Na2LiNiO3 (P42/mnm)

The starting structure is that of Li3CuO3 (P42/mnm), with Cu replaced by Ni, and the Li on one of its sites replaced by Na.

Method
VASP relaxed the atoms and the lattice in PBE+U, with PBE PAW potentials (Li_sv, O, Na_pv, Ni_pv), a 520 eV cutoff, Gaussian smearing of 0.05 eV, U = 6.2 eV on Ni d and 3×3×5 k-points along the computed cell's own vectors. r2SCAN was run once at that geometry, with no U, from the same starting spins. The spins are collinear and spin–orbit coupling is left out, so no moment has an orbital part. An atom's moment is the part within a sphere round it, so the atoms' moments needn't add up to the cell's. In a test, such moments on V to Ni lay typically 0.2 to 0.4 μB from measured ordered moments. In a test, a search of spin orders like the one below ended with antiparallel spins for three in four known antiferromagnets, and with parallel ones for seven in eight ferromagnets.

Computing times, on virtual CPUs of a shared server
Method | k-points | Work | Runs | Total CPU time
PBE+U (VASP) | 3×3×5 | 1 cell of 28 atoms, relaxed | 10 | 6.6 h
r2SCAN (VASP) | 3×3×5 | 1 cell of 28 atoms, fixed geometry | 1 | 96 min
A total includes any relaxation, mostly from another method's geometry, and further runs for band edges, spin states, other properties or references, whose cells and meshes can differ.

A machine-learned potential finds that the relaxed structure, once disturbed, distorts and gains about 5 meV per atom or more. The PBE+U formation energy is against the pure elements, each relaxed by the same method but with no U on Ni. It includes the fitted corrections of Wang et al. (2021) that the Materials Project uses: −0.687 eV for each O and −2.541 eV for each Ni. In a test on known compounds, such values lay typically 0.05 eV per atom from measured enthalpies, and over 0.18 in one case of ten. It doesn't show whether the crystal is stable against other compounds.

Structure
The crystal is tetragonal (P42/mnm). Its 28-atom cell in extended XYZ format, in Å:
28
Lattice="8.8852 0 0 0 8.8852 0 0 0 4.4624" pbc="T T T"
Li 2.894 5.991 2.231
Li 7.337 7.337 0
Li 5.991 2.894 2.231
Li 1.549 1.549 0
O 5.334 3.551 0
O 7.994 7.994 2.231
O 3.551 5.334 0
O 0.891 0.891 2.231
O 3.431 1.611 0
O 6.054 1.011 2.231
O 2.831 7.874 2.231
O 5.454 7.274 0
O 1.011 6.054 2.231
O 7.874 2.831 2.231
O 1.611 3.431 0
O 7.274 5.454 0
Na 1.048 5.593 0
Na 1.151 3.395 2.231
Na 7.735 5.49 2.231
Na 7.837 3.292 0
Na 3.395 1.151 2.231
Na 5.49 7.735 2.231
Na 5.593 1.048 0
Na 3.292 7.837 0
Ni 5.44 5.44 0
Ni 0.997 7.888 2.231
Ni 7.888 0.997 2.231
Ni 3.445 3.445 0

Spin moments in μB, in the same order of atoms:
PBE+U: 0.00 0.00 0.00 0.00 0.00 0.00 0.00 0.00 0.00 0.00 0.00 0.00 0.00 0.00 0.00 0.00 0.00 0.00 0.00 0.00 0.00 0.00 0.00 0.00 1.06 1.06 −1.06 −1.06
r2SCAN: 0.00 0.00 0.00 0.00 0.00 0.00 0.00 0.00 −0.09 −0.09 0.09 0.09 0.09 −0.09 −0.09 0.09 0.00 0.00 0.00 0.00 0.00 0.00 0.00 0.00 0.74 0.74 −0.74 −0.74

Results
Property | Method and value
Net spin moment of the 28-atom cell | PBE+U gives 0.00 μB, r2SCAN gives 0.00 μB
Formation energy | PBE+U gives −1.471 eV/atom
Volume | PBE+U gives 12.58 Å³ per atom

In PBE+U the state given has antiparallel spins that cancel, and a gap at the computed k-points. Its spins started with sizes of 1 μB on Ni. The crystal was first relaxed from a start with parallel spins, and two other patterns of signs were then tried at that geometry. The lower lay 6 meV per atom of Ni below the first state, so it was relaxed in its turn and is the one given. The first had parallel spins, with a net moment of 4.00 μB for this cell. So small a difference leaves the true order open. The relaxation kept the symmetry of the atoms and their starting spins. Any distortions of under 0.02 Å were then averaged out.